CoCu2Al (R3m)

The starting structure is that of Al (Fm-3m), with 1/2 of the Al replaced by Cu and 1/4 of the Al replaced by Co in one ordered arrangement.

Method
PBE: plane-wave DFT (VASP), gave the structure
PET-OMat-S: machine-learned potential, relaxed for itself

Computing times, on virtual CPUs of a shared server
Method | k-points | One run
PBE (VASP) | 16×16×16 | 2.9 min on 6 CPUs
PET-OMat-S | n/a | under 1 s on 1 CPU
One run is the wall time to compute the 4-atom cell from scratch, at fixed geometry with those k-points, plus any analysis of its bands, orbitals and charges, which differs between methods.

The plasma energy is the unscreened one, from the bands' slopes on the Fermi surface, which was sampled on a fine grid of its own, and not on the k-mesh. It is not the plasmon's energy, which is shifted by transitions between bands. Among metals that have been measured, Drude fits to optical data mostly come within 10% of such values for simple and noble metals. They are up to about 40% lower for transition metals and their compounds, and lower still for strongly correlated ones. The mean over directions is a root mean square. Bulk CoCu2Al was computed with parallel spins. At its relaxed geometry under PBE, one antiparallel start ends about 55 meV per magnetic atom higher, and no other order was tried.

Structure
The crystal is trigonal (R3m). Its primitive cell in POSCAR format:
CoCu2Al
1.0
1.3231 2.2917 0
-1.3231 2.2917 0
0 -1.5278 8.164
Al Co Cu
1 1 2
Direct
0.9972 0.9972 0.9915
0.2513 0.2513 0.7538
0.5015 0.5015 0.5046
0.75 0.75 0.2501

Stability
At 0 K, PET-OMat-S finds no imaginary vibration in a supercell of 64 atoms.

Properties
Property | Method and value
Formation energy (eV/atom) | PBE gives −0.020, PET-OMat-S gives −0.020
Spin moment per atom (μB) | PBE gives 0.28
Volume per atom (Å³) | PBE gives 12.38, PET-OMat-S gives 12.25
Drude plasma energy (mean over directions), in eV | PBE gives 5.13

It has no band gap in PBE, and the states at the Fermi level are mainly Co d.